Na5AgAs2S8 (Pm)

Na5AgAs2S8 was derived from Ag3AsS4 (Pmn21) by replacing 83.3% of the Ag by Na in an ordered pattern.

r2SCAN: meta-GGA DFT (VASP), gave the structure
HSE06: hybrid DFT (VASP), at the r2SCAN geometry
PBEsol: plane-wave DFT (VASP), relaxed for itself

Computing times, on virtual CPUs of a shared AMD EPYC server
Method | k-points | One run
r2SCAN (VASP) | 3×4×4 | 5.1 min on 2 CPUs
PBEsol (VASP) | 3×4×4 | 2.8 min on 2 CPUs
M08-HX (VASP) | 2×2×2 | 2.7 min on 16 CPUs
HSE06 (VASP) | 2×2×2 | 2.2 min on 16 CPUs
One run is the wall time to compute the 16-atom cell from scratch, at fixed geometry with those k-points, plus any analysis of its bands, orbitals and charges, which differs between methods.

The formation energy's elemental references include the S8 molecule. Optical values are for the mean permittivity over polarisations, from direct transitions, broadened by 0.1 eV or more, and lack excitons, local fields and phonons. They have a k-mesh of their own (4×6×6), which can leave them a few per cent off. For HSE06 they come from the transitions of r2SCAN, all moved by the difference between the direct gaps, which can jump by a few tenths of an eV where that gap changes its k-point or its bands. The onset of absorption is not the band gap. In tests on known crystals, it was typically 23% too low in PBEsol and 8% too low in r2SCAN, but 9% too high with the hybrid HSE06.

The crystal is monoclinic (Pm). Its primitive cell in extended XYZ format, in Å:
16
Lattice="8.0963 0 0 0 7.4625 -0.066 0 -0.0629 6.8143" pbc="T T T"
S 0 6.885 2.482
S 4.048 0.571 6.321
S 0 1.053 5.684
S 4.048 6.033 2.362
S 1.759 2.495 2.965
S 2.253 4.962 6.317
S 6.337 2.495 2.965
S 5.843 4.962 6.317
As 0 1.362 3.533
As 4.048 6.084 0.211
Ag 0 6.274 -0.046
Na 4.048 1.039 3.561
Na 1.831 5.176 3.592
Na 2.015 2.332 0.22
Na 6.266 5.176 3.592
Na 6.081 2.332 0.22

Method | Band gap (eV) | Formation energy (eV/atom) | Volume per atom (Å³) | Onset of strong absorption (10 per μm), in eV
r2SCAN | 2.07 | −0.761 | 25.73 | 2.87
HSE06 | 2.90 | n/a | n/a | 3.60
PBEsol | 1.56 | −0.600 | 25.35 | 2.37

In r2SCAN the gap is nearly direct; the valence edge is mainly S p and Ag d. M08-HX typically makes a semiconductor's gap 2.1 eV too wide. The hybrid M08-HX in the program VASP disagrees on the band gap, giving 5.15 eV.

At 0 K, the machine-learned potential PET-OMAD-S finds a vibration that is very soft or unstable. Its r2SCAN energy of mixing from Ag3AsS4 and Na3AsS4 in the Pmn21 structure is +7 meV/atom.